Relaxed structures: InAl2Sb3

One point defect at a time was put into InAl2Sb3: Al vacancy; In vacancy. The perfect cell has 30 atoms. Its lattice was held, and the atoms relaxed.

A neutral Al vacancy in InAl2Sb3 (I-4m2), 30-atom cell, relaxed in PBEsol (VASP):
29
Lattice="-8.8919 4.446 0 -4.446 -8.8919 0 -2.223 6.6689 9.4067" pbc="T T T"
In -6.669 -6.669 0.031
Sb -4.41 -6.642 1.702
Sb -8.859 -2.235 1.684
Sb -4.446 -2.223 1.733
Sb -8.924 2.235 1.684
Sb -4.482 2.196 1.702
Al -8.853 -4.469 3.242
Al -8.892 0 3.183
Al -8.93 4.469 3.242
Al -4.521 -4.461 3.283
Al -4.371 0.015 3.283
Sb -11.116 0.01 4.718
Sb -6.668 -0.01 4.718
Sb -6.669 4.446 4.715
Sb -6.705 -4.677 4.908
Sb -11.079 4.677 4.908
Al -6.693 -2.288 6.191
Al -11.091 2.288 6.191
Al -6.586 2.22 6.277
Al -6.752 6.672 6.277
Sb -4.123 2.219 7.413
Sb -9.215 6.673 7.413
Sb -13.338 2.223 7.701
Sb -8.86 2.247 7.734
Sb -4.478 6.644 7.734
In -4.472 4.297 9.334
In -13.305 4.549 9.331
In -8.866 4.595 9.334
In -8.924 8.789 9.331

A neutral In vacancy in InAl2Sb3 (I-4m2), 30-atom cell, relaxed in PBEsol (VASP):
{"group": "I-4", "cell": {"a": 9.941, "c": 18.813}, "sites": [["Al", "4f", 0, 0.5, 0.5817], ["Al", "8g", 0.0919, 0.7944, 0.418], ["Al", "8g", 0.0964, 0.7925, 0.0831], ["In", "8g", 0.1215, 0.8056, 0.7478], ["Sb", "2b", 0, 0, 0.5], ["Sb", "4e", 0, 0, 0.1612], ["Sb", "8g", 0.0801, 0.3432, 0.3322], ["Sb", "8g", 0.0935, 0.2918, 0.6604], ["Sb", "8g", 0.1045, 0.2974, 0.9975]]}
